Relaxed structures: MgVAsO6

A uniaxial stress strained MgVAsO6 along [001]. Positive strain is tensile. Indices refer to the conventional cell of the ordered crystal (Cm). The atoms and the rest of the lattice relaxed, so that the only stress is the imposed one.

MgVAsO6 (Cm), unstable to distortion according to a learned potential, relaxed in r2SCAN (VASP):
{"group": "Cm", "cell": {"a": 9.54, "b": 3.597, "c": 6.578, "beta": 103.39}, "sites": [["As", "2a", 0.2279, 0, 0.1838], ["Mg", "2a", 0.4869, 0.5, 0.474], ["O", "2a", 0.0627, 0, 0.2215], ["O", "2a", 0.1405, 0.5, 0.6173], ["O", "2a", 0.242, 0.5, 0.1149], ["O", "2a", 0.2657, 0, 0.9211], ["O", "2a", 0.3706, 0, 0.3904], ["O", "2a", 0.428, 0.5, 0.7508], ["V", "2a", 0.2758, 0.5, 0.8262]]}

MgVAsO6 (Cm), -0.75% uniaxial strain along [001], relaxed in r2SCAN (VASP):
{"group": "Cm", "cell": {"a": 9.558, "b": 3.604, "c": 6.529, "beta": 103.46}, "sites": [["As", "2a", 0.2274, 0, 0.1842], ["Mg", "2a", 0.4862, 0.5, 0.4735], ["O", "2a", 0.0622, 0, 0.2204], ["O", "2a", 0.1413, 0.5, 0.6154], ["O", "2a", 0.2419, 0.5, 0.116], ["O", "2a", 0.2657, 0, 0.9206], ["O", "2a", 0.3704, 0, 0.3918], ["O", "2a", 0.4287, 0.5, 0.7519], ["V", "2a", 0.2762, 0.5, 0.8262]]}

MgVAsO6 (Cm), -0.75% uniaxial strain along [001], relaxed in PBEsol (VASP):
{"group": "Cm", "cell": {"a": 9.659, "b": 3.612, "c": 6.559, "beta": 102.81}, "sites": [["As", "2a", 0.231, 0, 0.187], ["Mg", "2a", 0.4869, 0.5, 0.4738], ["O", "2a", 0.0664, 0, 0.2238], ["O", "2a", 0.1382, 0.5, 0.6174], ["O", "2a", 0.2486, 0.5, 0.1175], ["O", "2a", 0.2612, 0, 0.9168], ["O", "2a", 0.3736, 0, 0.3924], ["O", "2a", 0.4221, 0.5, 0.7472], ["V", "2a", 0.272, 0.5, 0.8242]]}

MgVAsO6 (Cm), +0.75% uniaxial strain along [001], relaxed in r2SCAN (VASP):
{"group": "Cm", "cell": {"a": 9.505, "b": 3.589, "c": 6.627, "beta": 103.48}, "sites": [["As", "2a", 0.2276, 0, 0.183], ["Mg", "2a", 0.4875, 0.5, 0.4746], ["O", "2a", 0.0622, 0, 0.222], ["O", "2a", 0.1401, 0.5, 0.6191], ["O", "2a", 0.2411, 0.5, 0.1131], ["O", "2a", 0.2667, 0, 0.922], ["O", "2a", 0.3703, 0, 0.3892], ["O", "2a", 0.4284, 0.5, 0.7503], ["V", "2a", 0.2761, 0.5, 0.8267]]}

MgVAsO6 (Cm), +0.75% uniaxial strain along [001], relaxed in PBEsol (VASP):
{"group": "Cm", "cell": {"a": 9.618, "b": 3.598, "c": 6.658, "beta": 102.65}, "sites": [["As", "2a", 0.232, 0, 0.1861], ["Mg", "2a", 0.4881, 0.5, 0.4748], ["O", "2a", 0.0675, 0, 0.2263], ["O", "2a", 0.1363, 0.5, 0.6215], ["O", "2a", 0.249, 0.5, 0.1152], ["O", "2a", 0.2612, 0, 0.9176], ["O", "2a", 0.3741, 0, 0.3896], ["O", "2a", 0.4207, 0.5, 0.7447], ["V", "2a", 0.2711, 0.5, 0.8243]]}

MgVAsO6 (Cm), +1.5% uniaxial strain along [001], relaxed in r2SCAN (VASP):
{"group": "Cm", "cell": {"a": 9.484, "b": 3.582, "c": 6.677, "beta": 103.45}, "sites": [["As", "2a", 0.2279, 0, 0.1825], ["Mg", "2a", 0.4881, 0.5, 0.475], ["O", "2a", 0.0625, 0, 0.223], ["O", "2a", 0.1393, 0.5, 0.6209], ["O", "2a", 0.2411, 0.5, 0.112], ["O", "2a", 0.2669, 0, 0.9225], ["O", "2a", 0.3705, 0, 0.3879], ["O", "2a", 0.4278, 0.5, 0.7494], ["V", "2a", 0.2758, 0.5, 0.8268]]}

MgVAsO6 (Cm), +1.5% uniaxial strain along [001], relaxed in PBEsol (VASP):
{"group": "Cm", "cell": {"a": 9.603, "b": 3.592, "c": 6.707, "beta": 102.54}, "sites": [["As", "2a", 0.2326, 0, 0.1858], ["Mg", "2a", 0.4887, 0.5, 0.4752], ["O", "2a", 0.0684, 0, 0.2278], ["O", "2a", 0.1352, 0.5, 0.6236], ["O", "2a", 0.2496, 0.5, 0.1142], ["O", "2a", 0.261, 0, 0.9179], ["O", "2a", 0.3745, 0, 0.3881], ["O", "2a", 0.4196, 0.5, 0.7432], ["V", "2a", 0.2705, 0.5, 0.8243]]}

MgVAsO6 (Cm), +1.5% uniaxial strain along [001], other dimensions held, relaxed in r2SCAN (VASP):
{"group": "Cm", "cell": {"a": 9.544, "b": 3.597, "c": 6.677, "beta": 103.57}, "sites": [["As", "2a", 0.2288, 0, 0.1825], ["Mg", "2a", 0.4878, 0.5, 0.4742], ["O", "2a", 0.0649, 0, 0.2246], ["O", "2a", 0.1381, 0.5, 0.6225], ["O", "2a", 0.2419, 0.5, 0.1126], ["O", "2a", 0.2665, 0, 0.9224], ["O", "2a", 0.3719, 0, 0.3866], ["O", "2a", 0.4252, 0.5, 0.7475], ["V", "2a", 0.275, 0.5, 0.827]]}

MgVAsO6 (Cm), +1.5% uniaxial strain along [001], other dimensions held, relaxed in PBEsol (VASP):
{"group": "Cm", "cell": {"a": 9.643, "b": 3.605, "c": 6.708, "beta": 102.94}, "sites": [["As", "2a", 0.2325, 0, 0.1852], ["Mg", "2a", 0.4884, 0.5, 0.4746], ["O", "2a", 0.0694, 0, 0.2285], ["O", "2a", 0.1345, 0.5, 0.6249], ["O", "2a", 0.2487, 0.5, 0.114], ["O", "2a", 0.2619, 0, 0.9186], ["O", "2a", 0.3755, 0, 0.387], ["O", "2a", 0.4183, 0.5, 0.7422], ["V", "2a", 0.2707, 0.5, 0.8251]]}
